Monoclinic Pb4Ge2S3Se3 from first principles

This crystal was built from Pb4Sn2S3Se3 (C2/m; itself made from PbSe by substitution) by replacing Sn by Ge.

We optimised the atoms and lattice with plane-wave HSE06, keeping the symmetry. We then ran the hybrid HSE12s+SOC on the result. For comparison we relaxed it with r2SCAN.

Computing times, on virtual CPUs of a shared AMD EPYC server
Method | k-points | One run
HSE06 | 6×3×6 | 1.9 min on 6 CPUs
r2SCAN | 6×3×6 | 1.9 min on 1 CPU
HSE12s+SOC | 4×2×4 | 4.5 min on 8 CPUs
One run is the wall time to compute the 12-atom cell from scratch, at fixed geometry with those k-points, plus any analysis of its bands, orbitals and charges, which differs between methods.

A machine-learned potential finds that this structure, once disturbed, distorts and gains at least 16 meV per atom. The formation energy's elemental references include the S8 molecule. HSE12s is a refit of the screened hybrid HSE06, with more exact exchange of half the range.

data_Pb4Ge2S3Se3
_symmetry_space_group_name_H-M 'C2/m'
_symmetry_Int_Tables_number 12
_cell_length_a 18.274
_cell_length_b 4.122
_cell_length_c 8.563
_cell_angle_alpha 90
_cell_angle_beta 103.49
_cell_angle_gamma 90
loop_
_atom_site_label
_atom_site_fract_x
_atom_site_fract_y
_atom_site_fract_z
S1 0.1632 0 0.789
S2 0 0.5 0.5
Se1 0.1778 0 0.336
Se2 0 0.5 0
Ge1 0.3328 0 0.3963
Pb1 0.0006 0 0.2648
Pb2 0.6702 0 0.0948

Ge has 3 S at 2.61 to 2.98 and 3 Se at 2.76 to 3.12 Å; Pb has 3 S at 2.88 to 3.31 and 3 Se at 2.90 to 3.15 Å.

At 0 K, the machine-learned potential MACE-MPA-0 finds it unstable, with imaginary vibration at the zone centre (down to 78i cm⁻¹).

Property | HSE06 | r2SCAN | HSE12s+SOC
Band gap (eV) | 0.67 | 0.51 | 0.29
Formation energy (eV/atom) | −0.407 | −0.474 | n/a
Volume per atom (Å³) | 26.13 | 26.23 | n/a
Harmonic-mean hole mass (m_e) | n/a | 0.15 | n/a

PBEsol in a DFT program disagrees on the band gap, giving 0.00 eV.